Relaxed structures: Al2B3P4Sb

In Al2B3P4Sb, every B atom was replaced by Ga or In. Each began in the structure of Al2B3P4Sb, and the atoms and the lattice relaxed within its symmetry.

Al2B3P4Sb (R3m), relaxed in vdW-DF-cx (VASP):
{"group": "R3m", "cell": {"a": 3.57, "c": 44.717}, "sites": [["Al", "3a", 0, 0, 0.2047], ["Al", "3a", 0, 0, 0.7971], ["B", "3a", 0, 0, 0.3974], ["B", "3a", 0, 0, 0.6039], ["B", "3a", 0, 0, 0.9943], ["P", "3a", 0, 0, 0.1521], ["P", "3a", 0, 0, 0.5596], ["P", "3a", 0, 0, 0.7439], ["P", "3a", 0, 0, 0.9509], ["Sb", "3a", 0, 0, 0.3461]]}

Al2B3P4Sb (R3m), relaxed in SCAN+rVV10 (VASP):
{"group": "R3m", "cell": {"a": 3.562, "c": 44.507}, "sites": [["Al", "3a", 0, 0, 0.2046], ["Al", "3a", 0, 0, 0.7974], ["B", "3a", 0, 0, 0.3976], ["B", "3a", 0, 0, 0.6036], ["B", "3a", 0, 0, 0.9943], ["P", "3a", 0, 0, 0.152], ["P", "3a", 0, 0, 0.5592], ["P", "3a", 0, 0, 0.7442], ["P", "3a", 0, 0, 0.9509], ["Sb", "3a", 0, 0, 0.3462]]}

Al2B3P4Sb (R3m), relaxed in PBEsol0+SOC (our DFT code):
{"group": "R3m", "cell": {"a": 3.539, "c": 44.403}, "sites": [["Al", "3a", 0, 0, 0.2031], ["Al", "3a", 0, 0, 0.7953], ["B", "3a", 0, 0, 0.0054], ["B", "3a", 0, 0, 0.3959], ["B", "3a", 0, 0, 0.603], ["P", "3a", 0, 0, 0.0489], ["P", "3a", 0, 0, 0.2564], ["P", "3a", 0, 0, 0.4402], ["P", "3a", 0, 0, 0.8479], ["Sb", "3a", 0, 0, 0.654]]}

Al2Ga3P4Sb (R3m), relaxed in r2SCAN (our DFT code):
{"group": "R3m", "cell": {"a": 3.956, "c": 48.569}, "sites": [["Al", "3a", 0, 0, 0.2001], ["Al", "3a", 0, 0, 0.8024], ["Ga", "3a", 0, 0, 0.4046], ["Ga", "3a", 0, 0, 0.5977], ["Ga", "3a", 0, 0, 0.9948], ["P", "3a", 0, 0, 0.1511], ["P", "3a", 0, 0, 0.5488], ["P", "3a", 0, 0, 0.7535], ["P", "3a", 0, 0, 0.9465], ["Sb", "3a", 0, 0, 0.3504]]}

Al2Ga3P4Sb (R3m), relaxed in PBEsol (our DFT code):
{"group": "R3m", "cell": {"a": 3.945, "c": 48.475}, "sites": [["Al", "3a", 0, 0, 0.1975], ["Al", "3a", 0, 0, 0.7999], ["Ga", "3a", 0, 0, 0.0054], ["Ga", "3a", 0, 0, 0.4024], ["Ga", "3a", 0, 0, 0.5951], ["P", "3a", 0, 0, 0.0536], ["P", "3a", 0, 0, 0.2465], ["P", "3a", 0, 0, 0.4512], ["P", "3a", 0, 0, 0.8489], ["Sb", "3a", 0, 0, 0.6494]]}

Al2Ga3P4Sb (R3m), relaxed in PBEsol0+SOC (our DFT code):
{"group": "R3m", "cell": {"a": 3.93, "c": 48.237}, "sites": [["Al", "3a", 0, 0, 0.2001], ["Al", "3a", 0, 0, 0.8023], ["Ga", "3a", 0, 0, 0.4046], ["Ga", "3a", 0, 0, 0.5978], ["Ga", "3a", 0, 0, 0.9949], ["P", "3a", 0, 0, 0.1511], ["P", "3a", 0, 0, 0.5489], ["P", "3a", 0, 0, 0.7533], ["P", "3a", 0, 0, 0.9466], ["Sb", "3a", 0, 0, 0.3504]]}

Al2Ga3P4Sb (R3m), relaxed in HSE06 (our DFT code):
{"group": "R3m", "cell": {"a": 3.959, "c": 48.611}, "sites": [["Al", "3a", 0, 0, 0.2], ["Al", "3a", 0, 0, 0.8024], ["Ga", "3a", 0, 0, 0.4048], ["Ga", "3a", 0, 0, 0.5976], ["Ga", "3a", 0, 0, 0.9948], ["P", "3a", 0, 0, 0.1511], ["P", "3a", 0, 0, 0.5487], ["P", "3a", 0, 0, 0.7536], ["P", "3a", 0, 0, 0.9465], ["Sb", "3a", 0, 0, 0.3505]]}

Al2Ga3P4Sb (R3m), relaxed in LDA (CP2K):
{"group": "R3m", "cell": {"a": 3.917, "c": 48.107}, "sites": [["Al", "3a", 0, 0, 0.2001], ["Al", "3a", 0, 0, 0.8024], ["Ga", "3a", 0, 0, 0.4047], ["Ga", "3a", 0, 0, 0.5977], ["Ga", "3a", 0, 0, 0.9947], ["P", "3a", 0, 0, 0.1511], ["P", "3a", 0, 0, 0.5488], ["P", "3a", 0, 0, 0.7535], ["P", "3a", 0, 0, 0.9465], ["Sb", "3a", 0, 0, 0.3505]]}

Al2In3P4Sb (R3m), relaxed in r2SCAN (our DFT code):
{"group": "R3m", "cell": {"a": 4.133, "c": 51.14}, "sites": [["Al", "3a", 0, 0, 0.1976], ["Al", "3a", 0, 0, 0.8043], ["In", "3a", 0, 0, 0.4076], ["In", "3a", 0, 0, 0.5945], ["In", "3a", 0, 0, 0.9946], ["P", "3a", 0, 0, 0.1511], ["P", "3a", 0, 0, 0.5443], ["P", "3a", 0, 0, 0.7582], ["P", "3a", 0, 0, 0.9451], ["Sb", "3a", 0, 0, 0.3528]]}

Al2In3P4Sb (R3m), relaxed in PBEsol (our DFT code):
{"group": "R3m", "cell": {"a": 4.113, "c": 50.935}, "sites": [["Al", "3a", 0, 0, 0.1953], ["Al", "3a", 0, 0, 0.8024], ["In", "3a", 0, 0, 0.0057], ["In", "3a", 0, 0, 0.4058], ["In", "3a", 0, 0, 0.5921], ["P", "3a", 0, 0, 0.0551], ["P", "3a", 0, 0, 0.2417], ["P", "3a", 0, 0, 0.4559], ["P", "3a", 0, 0, 0.849], ["Sb", "3a", 0, 0, 0.647]]}

Al2In3P4Sb (R3m), relaxed in vdW-DF-cx (VASP):
{"group": "R3m", "cell": {"a": 4.122, "c": 51.139}, "sites": [["Al", "3a", 0, 0, 0.1976], ["Al", "3a", 0, 0, 0.8047], ["In", "3a", 0, 0, 0.4079], ["In", "3a", 0, 0, 0.5942], ["In", "3a", 0, 0, 0.9942], ["P", "3a", 0, 0, 0.1511], ["P", "3a", 0, 0, 0.544], ["P", "3a", 0, 0, 0.7584], ["P", "3a", 0, 0, 0.9449], ["Sb", "3a", 0, 0, 0.353]]}

Al2In3P4Sb (R3m), relaxed in SCAN+rVV10 (VASP):
{"group": "R3m", "cell": {"a": 4.105, "c": 50.89}, "sites": [["Al", "3a", 0, 0, 0.1977], ["Al", "3a", 0, 0, 0.8044], ["In", "3a", 0, 0, 0.4075], ["In", "3a", 0, 0, 0.5945], ["In", "3a", 0, 0, 0.9945], ["P", "3a", 0, 0, 0.1511], ["P", "3a", 0, 0, 0.5443], ["P", "3a", 0, 0, 0.758], ["P", "3a", 0, 0, 0.9452], ["Sb", "3a", 0, 0, 0.3528]]}

Al2In3P4Sb (R3m), relaxed in r2SCAN+SOC (our DFT code):
{"group": "R3m", "cell": {"a": 4.13, "c": 51.141}, "sites": [["Al", "3a", 0, 0, 0.1976], ["Al", "3a", 0, 0, 0.8044], ["In", "3a", 0, 0, 0.4077], ["In", "3a", 0, 0, 0.5944], ["In", "3a", 0, 0, 0.9945], ["P", "3a", 0, 0, 0.1511], ["P", "3a", 0, 0, 0.5442], ["P", "3a", 0, 0, 0.7582], ["P", "3a", 0, 0, 0.9451], ["Sb", "3a", 0, 0, 0.3528]]}

Al2In3P4Sb (R3m), relaxed in HSE06 (our DFT code):
{"group": "R3m", "cell": {"a": 4.13, "c": 51.048}, "sites": [["Al", "3a", 0, 0, 0.1957], ["Al", "3a", 0, 0, 0.8024], ["In", "3a", 0, 0, 0.0053], ["In", "3a", 0, 0, 0.4054], ["In", "3a", 0, 0, 0.5925], ["P", "3a", 0, 0, 0.0548], ["P", "3a", 0, 0, 0.2419], ["P", "3a", 0, 0, 0.4557], ["P", "3a", 0, 0, 0.8489], ["Sb", "3a", 0, 0, 0.6473]]}

Al2In3P4Sb (R3m), relaxed in LDA (CP2K):
{"group": "R3m", "cell": {"a": 4.086, "c": 50.563}, "sites": [["Al", "3a", 0, 0, 0.1954], ["Al", "3a", 0, 0, 0.8023], ["In", "3a", 0, 0, 0.0056], ["In", "3a", 0, 0, 0.4057], ["In", "3a", 0, 0, 0.5922], ["P", "3a", 0, 0, 0.055], ["P", "3a", 0, 0, 0.2417], ["P", "3a", 0, 0, 0.4559], ["P", "3a", 0, 0, 0.849], ["Sb", "3a", 0, 0, 0.6471]]}
